Relaxed structures: NbTe2

Biaxial strain was applied to NbTe2 in the (0001) plane. Positive strain is tensile. The atoms and the rest of the lattice relaxed, so that the only stress is the imposed one.

NbTe2 (P-3m1), -3% biaxial strain in the (0001) plane, relaxed in PBE+D3(BJ):
{"group": "P-3m1", "cell": {"a": 3.525, "c": 6.786}, "sites": [["Nb", "1a", 0, 0, 0], ["Te", "2d", "1/3", "2/3", 0.2781]]}

NbTe2 (P-3m1), -1.5% biaxial strain in the (0001) plane, relaxed in PBE+D3(BJ):
{"group": "P-3m1", "cell": {"a": 3.58, "c": 6.678}, "sites": [["Nb", "1a", 0, 0, 0], ["Te", "2d", "1/3", "2/3", 0.2788]]}

NbTe2 (P-3m1), +1.5% biaxial strain in the (0001) plane, relaxed in PBE+D3(BJ):
{"group": "P-3m1", "cell": {"a": 3.689, "c": 6.514}, "sites": [["Nb", "1a", 0, 0, 0], ["Te", "2d", "1/3", "2/3", 0.2785]]}

NbTe2 (P-3m1), +3% biaxial strain in the (0001) plane, relaxed in PBE+D3(BJ):
{"group": "P-3m1", "cell": {"a": 3.743, "c": 6.453}, "sites": [["Nb", "1a", 0, 0, 0], ["Te", "2d", "1/3", "2/3", 0.2777]]}

NbTe2 (P-3m1), +3% biaxial strain in the (0001) plane, other dimensions held, relaxed in PBE+D3(BJ):
{"group": "P-3m1", "cell": {"a": 3.743, "c": 6.585}, "sites": [["Nb", "1a", 0, 0, 0], ["Te", "2d", "1/3", "2/3", 0.2734]]}
